Relaxed structures: BaPbTi2O6

Biaxial strain was applied to BaPbTi2O6 in the (001) plane. Positive strain is tensile. Indices refer to the conventional cell of the ordered crystal (Pm). On the cubic axes of the simpler crystal in which Ba and Pb aren't told apart, (001) is of the type {110}. The atoms and the rest of the lattice relaxed, so that the only stress is the imposed one.

BaPbTi2O6 (Pm), unstable to distortion according to a learned potential, relaxed in PBEsol (VASP):
{"group": "Pm", "cell": {"a": 3.942, "b": 5.627, "c": 5.671, "beta": 90.2}, "sites": [["Ba", "1a", 0.9953, 0, 0.0009], ["O", "1a", 0.9869, 0, 0.5129], ["O", "1b", 0.989, 0.5, 0.0289], ["O", "2c", 0.4872, 0.2497, 0.2711], ["O", "2c", 0.4887, 0.251, 0.7684], ["Pb", "1b", 0.0133, 0.5, 0.4644], ["Ti", "1a", 0.5075, 0, 0.4927], ["Ti", "1b", 0.4985, 0.5, 0.9789]]}

BaPbTi2O6 (Pm), -0.5% biaxial strain in the (001) plane, relaxed in PBEsol (VASP):
{"group": "Pm", "cell": {"a": 3.923, "b": 5.599, "c": 5.69, "beta": 90.09}, "sites": [["Ba", "1a", 0.9947, 0, 0.0008], ["O", "1a", 0.9908, 0, 0.5136], ["O", "1b", 0.992, 0.5, 0.0296], ["O", "2c", 0.491, 0.2499, 0.2711], ["O", "2c", 0.4916, 0.2509, 0.7682], ["Pb", "1b", 0.0025, 0.5, 0.4642], ["Ti", "1a", 0.5014, 0, 0.4925], ["Ti", "1b", 0.4955, 0.5, 0.9786]]}

BaPbTi2O6 (Pm), -1% biaxial strain in the (001) plane, relaxed in PBEsol (VASP):
{"group": "Pm", "cell": {"a": 3.903, "b": 5.571, "c": 5.71, "beta": 90.01}, "sites": [["Ba", "1a", 0.9943, 0, 0.0008], ["O", "1a", 0.9935, 0, 0.5143], ["O", "1b", 0.9937, 0.5, 0.0301], ["O", "2c", 0.4935, 0.2501, 0.2709], ["O", "2c", 0.4936, 0.2509, 0.7678], ["Pb", "1b", 0.9963, 0.5, 0.4643], ["Ti", "1a", 0.4956, 0, 0.4925], ["Ti", "1b", 0.4945, 0.5, 0.9784]]}

BaPbTi2O6 (Pm), -1.5% biaxial strain in the (001) plane, relaxed in PBEsol (VASP):
{"group": "Pm", "cell": {"a": 3.883, "b": 5.543, "c": 5.729, "beta": 90.0}, "sites": [["Ba", "1a", 0.9942, 0, 0.999], ["O", "1a", 0.9941, 0, 0.485], ["O", "1b", 0.9941, 0.5, 0.9695], ["O", "2c", 0.4941, 0.2502, 0.7294], ["O", "2c", 0.4941, 0.2508, 0.2326], ["Pb", "1b", 0.9947, 0.5, 0.5355], ["Ti", "1a", 0.4944, 0, 0.5074], ["Ti", "1b", 0.4943, 0.5, 0.0217]]}

BaPbTi2O6 (Pm), -1.5% biaxial strain in the (001) plane, other dimensions held, relaxed in PBEsol (VASP):
{"group": "Pm", "cell": {"a": 3.883, "b": 5.543, "c": 5.671, "beta": 90.2}, "sites": [["Ba", "1a", 0.9943, 0, 0.0018], ["O", "1a", 0.9938, 0, 0.5135], ["O", "1b", 0.9937, 0.5, 0.0285], ["O", "2c", 0.4934, 0.2507, 0.7658], ["O", "2c", 0.4936, 0.2509, 0.269], ["Pb", "1b", 0.9966, 0.5, 0.4693], ["Ti", "1a", 0.4954, 0, 0.4939], ["Ti", "1b", 0.4945, 0.5, 0.9812]]}
